Hexagonal Y3Rh2LiIn3 from first principles

This crystal was modelled from Y3Rh2PdIn3 (P-62m) by replacing Pd by Li.

Method
r2SCAN: meta-GGA DFT (VASP), gave the structure
PBEsol: plane-wave DFT (VASP), relaxed for itself
PET-OMAD-S: machine-learned potential, relaxed for itself

Computing times, on virtual CPUs of a shared Intel Xeon server
Method | k-points | One run
r2SCAN (VASP) | 5×5×8 | not given
r2SCAN (GPAW) | 5×5×8 | 7.5 min on 8 CPUs
PBEsol (VASP) | 5×5×8 | not given
v2-sregTM (VASP) | 5×5×8 | not given
PET-OMAD-S | n/a | under 1 s on 1 CPU
PBEsol+DMFT (w2dynamics) | 10×6×6 | not given
One run is the wall time to compute the 9-atom cell from scratch, at fixed geometry with those k-points, plus any analysis of its bands, orbitals and charges, which differs between methods. DMFT's k-points and times are for primitive cells, which can have fewer atoms, and one run covers its bands and all the iterations of its loop.

The density of states is a broadened average over interpolated bands, and can be 20% or more from the value at the Fermi level itself.

Properties
Property | Method and value
Formation energy (eV/atom) | r2SCAN gives −0.741, PBEsol gives −0.661, PET-OMAD-S gives −0.670
Volume per atom (Å³) | r2SCAN gives 21.26, PBEsol gives 20.59, PET-OMAD-S gives 20.59
Bulk modulus (GPa) | PET-OMAD-S gives 78
Density of states at E_F (states/eV per atom) | r2SCAN gives 0.54, PBEsol gives 0.59

It has no band gap in r2SCAN. Dynamical mean-field theory (PBEsol+DMFT in w2dynamics; U = 4.5 eV and J = 0.67 eV on Rh d) describes the paramagnet at 600 K. Such results depend on U and J. The paramagnet is a Fermi liquid. It has a mass enhancement of 1.0 and no large unscreened d moment.

Stability
At 0 K, PET-OMAD-S finds no imaginary vibration in a supercell of 18 atoms.

Structure
The crystal is hexagonal (P-62m). Its primitive cell in extended XYZ format, in Å:
9
Lattice="7.6488 0 0 -3.8244 6.624 0 0 0 3.776" pbc="T T T"
Y 3.206 0 0
Y 2.221 3.848 0
Y -1.603 2.777 0
Rh 0 4.416 1.888
Rh 3.824 2.208 1.888
Li 0 0 0
In 5.7 0 1.888
In 0.975 1.688 1.888
In -2.85 4.936 1.888